Relaxed structures: Cd3HgCl5Br3

Sheets with different numbers of layers were taken from layered Cd3HgCl5Br3, stacked as in the bulk. Each sheet stands free in vacuum, and its atoms and in-plane lattice relaxed.

A sheet of Cd3HgCl5Br3 (Cm), 1 layer, relaxed in PBE+D3(BJ) (VASP):
12
Lattice="3.9252 0 0 0 13.5582 0 0 0 16.2289" pbc="T T F"
Br 1.963 1.164 6.466
Br 0 11.261 6.509
Cl 0 4.525 6.658
Cl 1.963 7.913 6.685
Cd 0 0.017 8.088
Cd 1.963 3.408 8.099
Cd 1.963 10.145 8.146
Hg 0 6.767 8.156
Cl 0 2.283 9.524
Cl 1.963 5.586 9.614
Cl 0 9.053 9.604
Br 1.963 12.448 9.722

A sheet of Cd3HgCl5Br3 (Cm), 2 layers, relaxed in PBE+D3(BJ) (VASP):
24
Lattice="3.9283 0 0 0 13.5684 0 0 0 22.2459" pbc="T T F"
Br 1.964 1.163 6.433
Br 0 11.263 6.479
Cl 0 4.524 6.631
Cl 1.964 7.921 6.658
Cd 0 0.011 8.053
Cd 1.964 3.402 8.068
Hg 0 6.774 8.121
Cd 1.964 10.155 8.123
Cl 0 2.277 9.488
Cl 1.964 5.587 9.566
Cl 0 9.06 9.569
Br 1.964 12.461 9.678
Br 0 6.772 12.549
Br 1.964 3.326 12.592
Cl 1.964 10.139 12.686
Cl 0 13.558 12.719
Cd 0 9.031 14.137
Cd 0 2.209 14.213
Cd 1.964 5.638 14.169
Hg 1.964 12.393 14.162
Cl 1.964 1.095 15.647
Cl 1.964 7.922 15.576
Cl 0 11.221 15.626
Br 0 4.508 15.799
